Relaxed structures: In4GaAl3Sb8

The amount of Ge in In4GaAl3Sb8 was varied, by putting it in place of one Al atom (site 3 of 3) in cells of 48 and 32 atoms. In each cell the atoms and the lattice relaxed.

In4GaAl3Sb8 (Cm), relaxed in PBEsol:
{"group": "Cm", "cell": {"a": 14.824, "b": 4.477, "c": 15.495, "beta": 100.01}, "sites": [["Al", "2a", 0.0015, 0.5, 0.2517], ["Al", "2a", 0.2475, 0, 0.8723], ["Al", "2a", 0.2483, 0, 0.3728], ["Ga", "2a", 0.0014, 0.5, 0.7518], ["In", "2a", 0.2519, 0.5, 0.6281], ["In", "2a", 0.252, 0.5, 0.1279], ["In", "2a", 0.4984, 0.5, 0.9973], ["In", "2a", 0.4986, 0.5, 0.4984], ["Sb", "2a", 0.1834, 0.5, 0.7869], ["Sb", "2a", 0.1844, 0.5, 0.2873], ["Sb", "2a", 0.1909, 0, 0.0259], ["Sb", "2a", 0.1911, 0, 0.5261], ["Sb", "2a", 0.4304, 0, 0.8977], ["Sb", "2a", 0.4307, 0, 0.3987], ["Sb", "2a", 0.4447, 0.5, 0.664], ["Sb", "2a", 0.4448, 0.5, 0.1631]]}

Ge substituting for Al (site 3 of 3) in In4GaAl3Sb8 (Cm), 11.1% Ge, relaxed in r2SCAN:
48
Lattice="-7.4397 -6.783 -0.0011 -7.4397 6.783 -0.0011 2.7031 0 -15.3524" pbc="T T T"
In -4.719 -2.262 -15.307
In -12.154 0 -15.307
In -4.719 2.262 -15.307
Sb -3.978 -4.523 -13.787
Sb -3.979 0 -13.79
Sb -3.978 4.523 -13.787
Al -8.766 -2.264 -13.39
Al -1.327 0 -13.392
Al -8.766 2.264 -13.39
Sb -0.612 -2.257 -12.08
Sb -8.051 0 -12.091
Sb -0.612 2.257 -12.08
Ga -5.433 0 -11.551
Ga -5.432 -4.528 -11.549
Ga -5.432 4.528 -11.549
Sb -4.836 -2.264 -10.214
Sb -12.289 0 -10.194
Sb -4.836 2.264 -10.214
In -9.503 0 -9.65
In -2.067 -2.281 -9.636
In -2.067 2.281 -9.636
Sb -8.855 -2.249 -8.079
Sb -1.433 0 -8.085
Sb -8.855 2.249 -8.079
In -6.055 -2.28 -7.666
In -6.055 2.28 -7.666
In -13.509 0 -7.636
Sb -5.323 -4.523 -6.118
Sb -5.341 0 -6.141
Sb -5.323 4.523 -6.118
Al -10.117 -2.231 -5.733
Ge -2.67 0 -5.691
Al -10.117 2.231 -5.733
Sb -1.957 -2.32 -4.404
Sb -9.39 0 -4.404
Sb -1.957 2.32 -4.404
Al -6.762 -4.526 -3.865
Al -6.762 0 -3.853
Al -6.762 4.526 -3.865
Sb -6.183 -2.264 -2.51
Sb -13.622 0 -2.511
Sb -6.183 2.264 -2.51
In -3.408 -2.261 -1.951
In -10.84 0 -1.958
In -3.408 2.261 -1.951
Sb -10.216 -2.261 -0.396
Sb -2.769 0 -0.396
Sb -10.216 2.261 -0.396

Ge substituting for Al (site 3 of 3) in In4GaAl3Sb8 (Cm), 11.1% Ge, relaxed in PBEsol:
48
Lattice="-7.4058 -6.7591 0.001 -7.4058 6.7591 0.001 2.6952 0 -15.2653" pbc="T T T"
In -4.695 -2.255 -15.216
In -12.097 0 -15.212
In -4.695 2.255 -15.216
Sb -3.959 -4.507 -13.708
Sb -3.961 0 -13.711
Sb -3.959 4.507 -13.708
Al -8.723 -2.258 -13.31
Al -1.319 0 -13.312
Al -8.723 2.258 -13.31
Sb -0.606 -2.248 -12.007
Sb -8.011 0 -12.022
Sb -0.606 2.248 -12.007
Ga -5.404 -4.513 -11.478
Ga -5.405 0 -11.48
Ga -5.404 4.513 -11.478
Sb -4.808 -2.256 -10.156
Sb -4.808 2.256 -10.156
Sb -12.23 0 -10.131
In -2.055 -2.276 -9.578
In -9.458 0 -9.596
In -2.055 2.276 -9.578
Sb -8.807 -2.238 -8.034
Sb -1.421 0 -8.045
Sb -8.807 2.238 -8.034
In -6.021 -2.273 -7.621
In -13.444 0 -7.586
In -6.021 2.273 -7.621
Sb -5.3 -4.507 -6.084
Sb -5.317 0 -6.11
Sb -5.3 4.507 -6.084
Al -10.069 -2.224 -5.698
Ge -2.66 0 -5.665
Al -10.069 2.224 -5.698
Sb -1.95 -2.301 -4.383
Sb -9.344 0 -4.375
Sb -1.95 2.301 -4.383
Al -6.73 -4.515 -3.836
Al -6.727 0 -3.825
Al -6.73 4.515 -3.836
Sb -6.157 -2.258 -2.491
Sb -13.554 0 -2.484
Sb -6.157 2.258 -2.491
In -3.393 -2.251 -1.942
In -10.784 0 -1.942
In -3.393 2.251 -1.942
Sb -10.168 -2.256 -0.396
Sb -2.757 0 -0.396
Sb -10.168 2.256 -0.396

Ge substituting for Al (site 3 of 3) in In4GaAl3Sb8 (Cm), 16.7% Ge, relaxed in r2SCAN:
32
Lattice="-7.4561 2.2678 -0.0071 -0.0108 9.0357 -0.0194 -4.7449 -2.2202 -15.3585" pbc="T T T"
In -12.184 4.556 -15.33
In -12.196 9.082 -15.341
Sb -11.436 2.303 -13.799
Sb -11.447 6.823 -13.819
Al -8.785 2.293 -13.396
Al -8.794 6.816 -13.422
Sb -8.065 0.037 -12.087
Sb -8.072 4.56 -12.106
Ga -5.445 0.031 -11.56
Ga -5.452 4.552 -11.576
Sb -4.856 2.296 -10.222
Sb -4.847 6.809 -10.234
In -9.537 4.559 -9.667
In -9.533 9.061 -9.666
Sb -8.889 2.301 -8.084
Sb -8.879 6.81 -8.105
In -6.077 2.292 -7.668
In -6.079 6.786 -7.69
Sb -5.353 9.059 -6.163
Sb -5.349 4.544 -6.137
Al -2.705 4.535 -5.771
Ge -2.665 0.016 -5.674
Sb -1.971 2.351 -4.403
Sb -1.957 6.719 -4.407
Al -6.793 4.534 -3.883
Al -6.777 9.04 -3.882
Sb -6.206 2.275 -2.523
Sb -6.192 6.784 -2.525
In -3.428 2.264 -1.958
In -3.416 6.762 -1.957
Sb -2.779 4.511 -0.389
Sb -2.788 9.04 -0.421

Ge substituting for Al (site 3 of 3) in In4GaAl3Sb8 (Cm), 16.7% Ge, relaxed in PBEsol:
32
Lattice="-7.426 2.2613 -0.005 -0.0142 8.9982 -0.0236 -4.718 -2.202 -15.269" pbc="T T T"
In -12.13 4.549 -15.239
In -4.72 6.795 -15.245
Sb -11.387 2.306 -13.718
Sb -11.401 6.807 -13.738
Al -8.745 2.292 -13.319
Al -8.758 6.796 -13.342
Sb -8.024 0.048 -12.015
Sb -8.036 4.549 -12.033
Ga -5.416 0.038 -11.489
Ga -5.427 4.54 -11.507
Sb -4.829 2.294 -10.164
Sb -4.822 6.788 -10.177
In -9.494 4.547 -9.607
In -9.492 9.029 -9.614
Sb -8.833 6.791 -8.062
Sb -8.845 2.297 -8.039
In -6.047 2.287 -7.625
In -6.048 6.763 -7.647
Sb -5.33 4.53 -6.104
Sb -5.33 9.029 -6.132
Al -2.695 4.52 -5.743
Ge -2.652 0.018 -5.645
Sb -1.966 2.338 -4.38
Sb -1.951 6.703 -4.388
Al -6.767 4.515 -3.857
Al -6.749 9.008 -3.859
Sb -6.178 2.27 -2.499
Sb -6.171 6.759 -2.509
In -3.406 6.738 -1.953
In -3.414 2.254 -1.947
Sb -2.768 4.497 -0.396
Sb -2.781 9.004 -0.422
